Crystal record: CaLa2SnO6 (P21/c)

CaLa2SnO6 was built from CaLa2TiO6 (P21/c; itself made from MgLa2TiO6 by substitution) by replacing Ti by Sn.

How was it computed?
The geometry is from PBEsol (VASP, 520 eV cutoff) under symmetry constraints. Values from the machine-learned potential MACE-MPA-0 follow a separate relaxation.

Computing times, on virtual CPUs of a shared server
Method | k-points | One run
PBEsol (VASP) | 7×6×4 | 5.2 min on 16 CPUs
MACE-MPA-0 | n/a | under 1 s on 1 CPU
One run is the wall time to compute the 20-atom cell from scratch, at fixed geometry with those k-points, plus any analysis of its bands, orbitals and charges, which differs between methods.

What does the calculation predict?
Band gap (eV): PBEsol gives 4.07
Formation energy (eV/atom): PBEsol gives −2.970, MACE-MPA-0 gives −3.027
Volume per atom (Å³): PBEsol gives 14.16, MACE-MPA-0 gives 14.62
Bulk modulus (GPa): MACE-MPA-0 gives 124

In PBEsol the gap is indirect; the valence edge is mainly O p; the conduction edge is mainly Sn s, O p and O s.

What is known of its stability?
At 0 K, MACE-MPA-0 finds no imaginary vibration in a supercell of 80 atoms.

Where are the atoms?
The crystal is monoclinic (P21/c). Its primitive cell in POSCAR format:
CaLa2SnO6
1.0
0 -3.2688 4.7056
5.9684 0 0
0 10.062 0.0277
O Ca Sn La
12 2 2 4
Direct
0.8569 0.5525 0.7354
0.1431 0.0525 0.7646
0.1431 0.4475 0.2646
0.8569 0.9475 0.2354
0.388 0.289 0.0693
0.612 0.789 0.4307
0.612 0.711 0.9307
0.388 0.211 0.5693
0.7318 0.1861 0.9405
0.2682 0.6861 0.5595
0.2682 0.8139 0.0595
0.7318 0.3139 0.4405
0 0.5 0
0 0 0.5
0.5 0 0
0.5 0.5 0.5
0.2663 0.4456 0.7487
0.7337 0.9456 0.7513
0.7337 0.5544 0.2513
0.2663 0.0544 0.2487